Relaxed structures: SnAs

Films of SnAs with (001) faces were cut to different thicknesses. Each has the bulk's composition, and bare surfaces. The in-plane lattice was held at the bulk's, and all atoms relaxed.

The (001) surface of SnAs (Fm-3m), 8.6 Å film, relaxed in PBEsol (VASP):
6
Lattice="4.0428 0 0 0 4.0428 0 0 0 18.7176" pbc="T T F"
As 2.021 2.021 6.545
Sn 0 0 6.561
As 0 0 9.359
Sn 2.021 2.021 9.359
Sn 0 0 12.157
As 2.021 2.021 12.173

The (001) surface of SnAs (Fm-3m), 14.3 Å film, relaxed in PBEsol (VASP):
10
Lattice="4.0428 0 0 0 4.0428 0 0 0 24.4352" pbc="T T F"
As 2.021 2.021 6.526
Sn 0 0 6.6
Sn 2.021 2.021 9.302
As 0 0 9.352
Sn 0 0 12.218
As 2.021 2.021 12.218
As 0 0 15.083
Sn 2.021 2.021 15.133
Sn 0 0 17.835
As 2.021 2.021 17.909

The (001) surface of SnAs (Fm-3m), 17.2 Å film, relaxed in PBEsol (VASP):
12
Lattice="4.0428 0 0 0 4.0428 0 0 0 27.2941" pbc="T T F"
As 2.021 2.021 6.386
Sn 0 0 6.613
Sn 2.021 2.021 9.185
As 0 0 9.376
As 2.021 2.021 12.158
Sn 0 0 12.3
Sn 2.021 2.021 14.994
As 0 0 15.136
As 2.021 2.021 17.918
Sn 0 0 18.11
Sn 2.021 2.021 20.681
As 0 0 20.908
